Computed properties of Zr4S5Te3 (Pm)

Zr4S5Te3 was modelled from Hf4S5Te3 (Pm; itself made from HfS2 by substitution) by replacing Hf by Zr.

PBE+D3(BJ): plane-wave DFT (VASP), gave the structure
r2SCAN+rVV10: meta-GGA DFT (VASP), at the PBE+D3(BJ) geometry

Computing times, on virtual CPUs of a shared server
Method | k-points | One run
PBE+D3(BJ) (VASP) | 5×8×3 | 2.8 min on 6 CPUs
r2SCAN+rVV10 (VASP) | 5×8×3 | 4.3 min on 12 CPUs
One run is the wall time to compute the 12-atom cell from scratch, at fixed geometry with those k-points, plus any analysis of its bands, orbitals and charges, which differs between methods.

The density of states is a broadened average over interpolated bands, and can be 20% or more from the value at the Fermi level itself. The formation energy's elemental references include the S8 molecule.

data_Zr4S5Te3
_symmetry_space_group_name_H-M 'Pm'
_symmetry_Int_Tables_number 6
_cell_length_a 6.439
_cell_length_b 3.713
_cell_length_c 12.428
_cell_angle_alpha 90
_cell_angle_beta 92.02
_cell_angle_gamma 90
loop_
_atom_site_label
_atom_site_fract_x
_atom_site_fract_y
_atom_site_fract_z
S1 0.3081 0.5 0.895
S2 0.1508 0 0.1242
S3 0.6896 0.5 0.6127
S4 0.6585 0.5 0.1219
S5 0.8502 0 0.3805
Te1 0.2005 0 0.6493
Te2 0.3399 0.5 0.3464
Te3 0.8008 0 0.8541
Zr1 0.9872 0.5 0.0114
Zr2 0.0057 0.5 0.4953
Zr3 0.4749 0 0.0107
Zr4 0.5341 0 0.4984

Method | Formation energy (eV/atom) | Volume per atom (Å³) | Density of states within 0.4 eV of E_F (states/eV per atom)
PBE+D3(BJ) | −1.359 | 24.74 | 0.19
r2SCAN+rVV10 | n/a | n/a | 0.14

It has no band gap in PBE+D3(BJ), and the states at the Fermi level are mainly Zr d and Te p.